Cu2TlAlS4 (I-4)

This crystal was derived from Ag2TlAlS4 (I-4) by replacing Ag by Cu.

Structure relaxed by r2SCAN in the program VASP. Relaxed separately: the hybrid HSE06 (VASP) and PBEsol (VASP).

Computing times, on virtual CPUs of a shared Intel Xeon server
Method | k-points | One run
r2SCAN (VASP) | 6×6×6 | 4.9 min on 4 CPUs
PBEsol (VASP) | 6×6×6 | 2.4 min on 1 CPU
r2SCAN+D3(BJ) (VASP) | 6×6×6 | 8.8 min on 2 CPUs
OFR2 (VASP) | 6×6×6 | 3.7 min on 2 CPUs
M08-SO (VASP) | 3×3×3 | 4.8 min on 6 CPUs
HSE06 (VASP) | 3×3×3 | 2.2 min on 16 CPUs
One run is the wall time to compute the 8-atom cell from scratch, at fixed geometry with those k-points, plus any analysis of its bands, orbitals and charges, which differs between methods. Semilocal runs correct the energies, forces and stresses of HSE06 (VASP) for a coarse k-mesh, and a single run's time leaves them out.

Spin-orbit coupling is left out of the properties listed below, though the crystal holds Tl. The formation energy's elemental references include the S8 molecule. The HSE06 k-mesh is coarse, which can put its gap about 0.05 eV off.

Property | r2SCAN | HSE06 | PBEsol
Band gap (eV) | 0.39 | 1.36 | 0.12
Formation energy (eV/atom) | −0.641 | −0.625 | −0.530
Volume per atom (Å³) | 20.20 | 20.39 | 19.83
Bulk modulus (GPa) | 74 | n/a | 77
Harmonic-mean electron mass (m_e) | 0.116 | 0.199 | n/a
Harmonic-mean hole mass (m_e) | 0.28 | 0.43 | n/a

In r2SCAN the gap is direct; the valence edge is mainly Cu d and S p; the conduction edge is mainly S p, Tl s and S s. M08-SO typically makes a semiconductor's gap 1.7 eV too wide. The hybrid M08-SO in the program VASP disagrees on the band gap, giving 3.46 eV.

At 0 K, PBEsol finds no imaginary vibration at the zone centre.

data_Cu2TlAlS4
_symmetry_space_group_name_H-M 'I-4'
_symmetry_Int_Tables_number 82
_cell_length_a 5.449
_cell_length_b 5.449
_cell_length_c 10.888
_cell_angle_alpha 90
_cell_angle_beta 90
_cell_angle_gamma 90
loop_
_atom_site_label
_atom_site_fract_x
_atom_site_fract_y
_atom_site_fract_z
Al1 0 0.5 0.25
S1 0.2245 0.2322 0.3642
Cu1 0 0 0.5
Cu2 0.5 0 0.25
Tl1 0 0 0

Al has 4 S at 2.27 Å; Tl has 4 S at 2.56 Å; Cu has 4 S at 2.30 to 2.32 Å.